Relaxed structures: CuZn

In CuZn, every Zn atom was replaced by Al, Ga or Au. Each began in the structure of CuZn, and the atoms and the lattice relaxed within its symmetry.

CuGa (Pm-3m), unstable to distortion according to a learned potential, relaxed in PBEsol (GPAW) (doubtful):
{"group": "Pm-3m", "cell": {"a": 3.006}, "sites": [["Cu", "1a", 0, 0, 0], ["Ga", "1b", 0.5, 0.5, 0.5]]}

CuAu (Pm-3m), relaxed in PBEsol (GPAW):
{"group": "Pm-3m", "cell": {"a": 3.064}, "sites": [["Au", "1b", 0.5, 0.5, 0.5], ["Cu", "1a", 0, 0, 0]]}

CuAu (Pm-3m), held on the lattice of CuZn, relaxed in PBEsol (GPAW):
{"group": "Pm-3m", "cell": {"a": 2.914}, "sites": [["Au", "1b", 0.5, 0.5, 0.5], ["Cu", "1a", 0, 0, 0]]}
